Relaxed structures: Hf2ZrNi4Si4

One point defect at a time was put into Hf2ZrNi4Si4: Ni vacancy; Hf vacancy; Si interstitial. The perfect cell has 33 atoms. Its lattice was held, and the atoms relaxed.

Hf2ZrNi4Si4 (C2/m), relaxed in r2SCAN:
{"group": "C2/m", "cell": {"a": 7.422, "b": 12.587, "c": 3.831, "beta": 121.08}, "sites": [["Hf", "4g", 0, 0.3732, 0], ["Ni", "8j", 0.1994, 0.1767, 0.1994], ["Si", "4h", 0, 0.2146, 0.5], ["Si", "4i", 0.1928, 0.5, 0.6926], ["Zr", "2c", 0, 0, 0.5]]}

Hf2ZrNi4Si4 (C2/m), relaxed in PBEsol:
{"group": "C2/m", "cell": {"a": 7.389, "b": 12.541, "c": 3.817, "beta": 121.1}, "sites": [["Hf", "4g", 0, 0.3737, 0], ["Ni", "8j", 0.1991, 0.1765, 0.1991], ["Si", "4h", 0, 0.2147, 0.5], ["Si", "4i", 0.1938, 0.5, 0.6936], ["Zr", "2c", 0, 0, 0.5]]}

A neutral Ni vacancy in Hf2ZrNi4Si4 (C2/m), 33-atom cell, relaxed in r2SCAN:
32
Lattice="-1.9156 -3.1783 -6.2935 1.9156 3.1783 -6.2935 7.6625 -6.3565 0" pbc="T T T"
Ni -0.01 -1.225 -10.346
Si 5.779 -6.301 -9.9
Si 1.879 0.052 -9.906
Si 3.825 -3.168 -8.983
Ni 1.919 -4.447 -8.514
Ni 5.723 -4.432 -8.482
Ni 1.909 -1.901 -8.542
Ni 5.756 -1.917 -8.511
Hf 3.845 -6.367 -7.897
Hf 7.658 -6.292 -7.92
Hf 3.824 0.013 -7.892
Si 5.757 -7.604 -6.301
Si 5.731 -5.154 -6.267
Si 1.927 -5.148 -6.277
Zr 0.02 -3.173 -6.32
Zr 3.827 -3.188 -6.283
Zr 7.645 -3.188 -6.312
Si 1.913 -1.209 -6.318
Si 5.739 -1.229 -6.301
Si 1.921 1.244 -6.261
Hf 3.843 -6.414 -4.682
Hf -0.015 -0.044 -4.695
Hf 3.834 -0.006 -4.697
Ni 1.915 -4.451 -4.059
Ni 1.908 -1.913 -4.084
Ni 5.75 -1.916 -4.069
Ni 5.757 -4.477 -4.041
Si 3.834 -3.187 -3.586
Si 5.749 -6.428 -2.705
Si 1.92 0.002 -2.719
Ni 7.666 -5.076 -2.254
Ni 0.02 -1.251 -2.198

A neutral Ni vacancy in Hf2ZrNi4Si4 (C2/m), 33-atom cell, relaxed in PBEsol:
32
Lattice="-1.9084 -3.1637 -6.2706 1.9084 3.1637 -6.2706 7.6335 -6.3275 0" pbc="T T T"
Ni -0.01 -1.212 -10.315
Si 5.766 -6.257 -9.869
Si 1.86 0.073 -9.875
Si 3.81 -3.149 -8.951
Ni 1.912 -4.422 -8.48
Ni 1.901 -1.886 -8.516
Ni 5.739 -1.911 -8.481
Ni 5.698 -4.41 -8.439
Hf 3.834 -6.342 -7.861
Hf 7.626 -6.274 -7.879
Hf 3.808 0.01 -7.861
Si 5.732 -7.593 -6.256
Si 1.921 -5.12 -6.258
Zr 0.024 -3.164 -6.301
Zr 3.814 -3.175 -6.259
Zr 7.61 -3.181 -6.293
Si 1.908 -1.211 -6.295
Si 5.718 -1.231 -6.279
Si 5.708 -5.131 -6.238
Si 1.913 1.242 -6.24
Hf 3.825 -6.387 -4.669
Hf -0.013 -0.046 -4.684
Hf 3.821 -0.004 -4.688
Ni 1.906 -1.903 -4.072
Ni 5.725 -1.906 -4.054
Ni 5.741 -4.453 -4.026
Ni 1.901 -4.424 -4.049
Si 3.821 -3.174 -3.572
Si 5.728 -6.415 -2.708
Si 1.914 0.01 -2.713
Ni 7.634 -5.05 -2.242
Ni 0.024 -1.24 -2.182

A neutral Hf vacancy in Hf2ZrNi4Si4 (C2/m), 33-atom cell, relaxed in r2SCAN:
32
Lattice="-1.9156 -3.1783 -6.2935 1.9156 3.1783 -6.2935 7.6625 -6.3565 0" pbc="T T T"
Ni 7.631 -5.117 -10.353
Ni -0.032 -1.266 -10.349
Si 1.916 0 -9.891
Si 5.661 -6.372 -9.761
Si 3.849 -3.171 -9.026
Ni 1.904 -4.407 -8.522
Ni 5.766 -4.441 -8.534
Ni 1.921 -1.9 -8.521
Ni 5.728 -1.915 -8.534
Hf 0.001 -0.019 -7.884
Hf 3.83 0.019 -7.884
Si 5.677 -7.584 -6.334
Si 5.688 -5.165 -6.338
Si 1.985 -5.129 -6.334
Zr 0 -3.178 -6.292
Zr 3.867 -3.154 -6.275
Zr 7.626 -3.203 -6.275
Si 1.93 -1.229 -6.28
Si 5.806 -1.191 -6.338
Si 1.902 1.229 -6.28
Hf 3.831 -6.357 -4.726
Hf 7.631 -6.388 -4.711
Hf 3.863 0.032 -4.711
Ni 1.947 -4.418 -4.06
Ni 5.749 -4.448 -4.082
Ni 1.947 -1.912 -4.056
Ni 5.745 -1.909 -4.082
Si 3.917 -3.163 -3.468
Si 5.729 -6.364 -2.732
Si 1.916 0 -2.714
Ni 7.674 -5.128 -2.228
Ni -0.005 -1.278 -2.227

A neutral Hf vacancy in Hf2ZrNi4Si4 (C2/m), 33-atom cell, relaxed in PBEsol:
32
Lattice="-1.9084 -3.1637 -6.2706 1.9084 3.1637 -6.2706 7.6335 -6.3275 0" pbc="T T T"
Ni 7.6 -5.096 -10.319
Ni -0.033 -1.259 -10.314
Si 1.908 0 -9.855
Si 5.638 -6.342 -9.725
Si 3.834 -3.156 -8.989
Ni 1.9 -4.385 -8.489
Ni 5.741 -4.419 -8.498
Ni 1.914 -1.892 -8.487
Ni 5.709 -1.908 -8.498
Hf -0.001 -0.02 -7.848
Hf 3.818 0.02 -7.848
Si 5.648 -7.559 -6.312
Si 1.986 -5.096 -6.312
Si 5.658 -5.141 -6.318
Zr 0 -3.164 -6.272
Si 1.922 -1.229 -6.257
Si 5.793 -1.187 -6.318
Si 1.894 1.229 -6.256
Zr 7.593 -3.198 -6.248
Zr 3.857 -3.129 -6.248
Hf 7.598 -6.362 -4.702
Hf 3.817 -6.327 -4.707
Hf 3.852 0.034 -4.702
Ni 5.727 -4.428 -4.075
Ni 5.723 -1.899 -4.075
Ni 1.942 -4.395 -4.048
Ni 1.941 -1.904 -4.043
Si 3.903 -3.149 -3.454
Si 5.708 -6.335 -2.719
Si 1.908 0 -2.708
Ni 7.642 -5.107 -2.218
Ni -0.005 -1.272 -2.216

A neutral Si interstitial in Hf2ZrNi4Si4 (C2/m), 33-atom cell, relaxed in r2SCAN:
34
Lattice="-1.9156 -3.1783 -6.2935 1.9156 3.1783 -6.2935 7.6625 -6.3565 0" pbc="T T T"
Ni -0.038 -0.898 -10.844
Ni 7.595 -4.998 -10.282
Ni 3.786 -1.433 -10.282
Si 1.859 -0.037 -9.911
Si 5.69 -6.402 -9.839
Si -0.11 -2.119 -9.122
Si 3.807 -3.248 -8.958
Ni 5.675 -4.479 -8.44
Ni 1.978 -1.97 -8.442
Ni 5.706 -1.952 -8.44
Ni 2.026 -4.492 -8.327
Hf 3.775 -6.394 -7.802
Hf 7.565 -6.266 -7.815
Hf 3.816 -0.165 -7.815
Zr -0.056 -3.216 -6.494
Si 1.849 -1.227 -6.362
Si 1.87 1.153 -6.362
Zr 3.839 -3.219 -6.259
Zr 7.542 -3.212 -6.259
Si 5.694 -7.601 -6.174
Si 1.856 -5.186 -6.174
Si 5.684 -5.181 -6.199
Si 5.697 -1.25 -6.199
Hf 3.775 -6.394 -4.623
Ni 1.841 -2.355 -4.55
Hf 0.021 -0.028 -4.64
Hf 3.698 -0.046 -4.64
Ni 5.692 -4.466 -4.01
Ni 5.689 -1.966 -4.01
Si 3.775 -3.208 -3.545
Si 1.913 -1.134 -2.829
Si 5.659 -6.361 -2.664
Ni -0.175 -1.283 -2.148
Ni 7.439 -5.117 -2.033

A neutral Si interstitial in Hf2ZrNi4Si4 (C2/m), 33-atom cell, relaxed in PBEsol:
34
Lattice="-1.9084 -3.1637 -6.2706 1.9084 3.1637 -6.2706 7.6335 -6.3275 0" pbc="T T T"
Ni -0.04 -0.884 -10.816
Ni 7.564 -4.971 -10.234
Ni 3.774 -1.43 -10.234
Si 1.852 -0.037 -9.877
Si 5.67 -6.374 -9.801
Si -0.104 -2.104 -9.092
Si 3.797 -3.242 -8.923
Ni 5.658 -4.458 -8.405
Ni 1.98 -1.963 -8.417
Ni 5.68 -1.944 -8.405
Ni 2.017 -4.468 -8.294
Hf 3.761 -6.365 -7.765
Hf 7.533 -6.237 -7.779
Hf 3.805 -0.164 -7.779
Zr -0.056 -3.201 -6.478
Si 1.84 -1.223 -6.346
Si 1.865 1.149 -6.346
Si 5.663 -5.155 -6.175
Zr 3.827 -3.204 -6.236
Zr 7.511 -3.198 -6.236
Si 5.675 -1.247 -6.175
Si 5.675 -7.577 -6.147
Si 1.846 -5.152 -6.147
Hf 3.761 -6.365 -4.611
Hf 0.026 -0.028 -4.627
Hf 3.679 -0.046 -4.627
Ni 1.836 -2.354 -4.545
Ni 5.67 -4.442 -3.996
Ni 5.668 -1.959 -3.996
Si 3.76 -3.192 -3.53
Si 1.9 -1.134 -2.822
Si 5.632 -6.323 -2.653
Ni -0.183 -1.275 -2.146
Ni 7.412 -5.098 -2.024
